Relaxed structures: BaCaTi2O6

In BaCaTi2O6, every Ti atom was replaced by Zr, Nb, Sn or Hf. Each began in the structure of BaCaTi2O6, and the atoms and the lattice relaxed within its symmetry.

BaCaZr2O6 (Imm2), relaxed in PBEsol (VASP):
{"group": "Imm2", "cell": {"a": 5.852, "b": 8.144, "c": 5.804}, "sites": [["Ba", "2b", 0, 0.5, 0.0064], ["Ca", "2a", 0, 0, 0.9778], ["O", "2a", 0, 0, 0.3947], ["O", "2b", 0, 0.5, 0.5606], ["O", "8e", 0.2324, 0.2043, 0.774], ["Zr", "4d", 0, 0.2492, 0.5024]]}

BaCaZr2O6 (Imm2), held on the lattice of BaCaTi2O6, relaxed in PBEsol (VASP):
{"group": "Imm2", "cell": {"a": 5.559, "b": 7.802, "c": 5.648}, "sites": [["Ba", "2b", 0, 0.5, 0.0057], ["Ca", "2a", 0, 0, 0.9821], ["O", "2a", 0, 0, 0.3784], ["O", "2b", 0, 0.5, 0.5688], ["O", "8e", 0.2307, 0.1982, 0.7754], ["Zr", "4d", 0, 0.2473, 0.5019]]}
